Relaxed structures: YInN2

The In and Y atoms of YInN2 were arranged in different patterns on the sites that they share. All patterns used one cell of 12 atoms with 6 of these sites, and the atoms and the lattice relaxed.

YInN2 (P-3m1), relaxed in revTPSS (VASP):
{"group": "P-3m1", "cell": {"a": 3.404, "c": 16.386}, "sites": [["In", "1b", 0, 0, 0.5], ["In", "2d", "1/3", "2/3", 0.6622], ["N", "2c", 0, 0, 0.2564], ["N", "2d", "1/3", "2/3", 0.4188], ["N", "2d", "1/3", "2/3", 0.9131], ["Y", "1a", 0, 0, 0], ["Y", "2d", "1/3", "2/3", 0.1741]]}

YInN2 (R-3m), relaxed in r2SCAN (VASP):
{"group": "R-3m", "cell": {"a": 3.42, "c": 16.123}, "sites": [["In", "3b", 0, 0, 0.5], ["N", "6c", 0, 0, 0.2492], ["Y", "3a", 0, 0, 0]]}

YInN2 (R-3m), relaxed in revTPSS (VASP):
{"group": "R-3m", "cell": {"a": 3.43, "c": 16.075}, "sites": [["In", "3b", 0, 0, 0.5], ["N", "6c", 0, 0, 0.2497], ["Y", "3a", 0, 0, 0]]}

YInN2 (P3m1), relaxed in r2SCAN (VASP):
{"group": "P3m1", "cell": {"a": 3.409, "c": 16.26}, "sites": [["In", "1a", 0, 0, 0.4998], ["In", "1a", 0, 0, 0.9939], ["In", "1b", "1/3", "2/3", 0.6629], ["N", "1a", 0, 0, 0.247], ["N", "1a", 0, 0, 0.7447], ["N", "1b", "1/3", "2/3", 0.4181], ["N", "1b", "1/3", "2/3", 0.9121], ["N", "1c", "2/3", "1/3", 0.0758], ["N", "1c", "2/3", "1/3", 0.5814], ["Y", "1b", "1/3", "2/3", 0.159], ["Y", "1c", "2/3", "1/3", 0.3348], ["Y", "1c", "2/3", "1/3", 0.8284]]}

YInN2 (P3m1), relaxed in revTPSS (VASP):
{"group": "P3m1", "cell": {"a": 3.417, "c": 16.23}, "sites": [["In", "1a", 0, 0, 0.4996], ["In", "1a", 0, 0, 0.994], ["In", "1b", "1/3", "2/3", 0.6632], ["N", "1a", 0, 0, 0.2469], ["N", "1a", 0, 0, 0.7454], ["N", "1b", "1/3", "2/3", 0.4175], ["N", "1b", "1/3", "2/3", 0.9116], ["N", "1c", "2/3", "1/3", 0.0762], ["N", "1c", "2/3", "1/3", 0.5814], ["Y", "1b", "1/3", "2/3", 0.159], ["Y", "1c", "2/3", "1/3", 0.3347], ["Y", "1c", "2/3", "1/3", 0.8285]]}
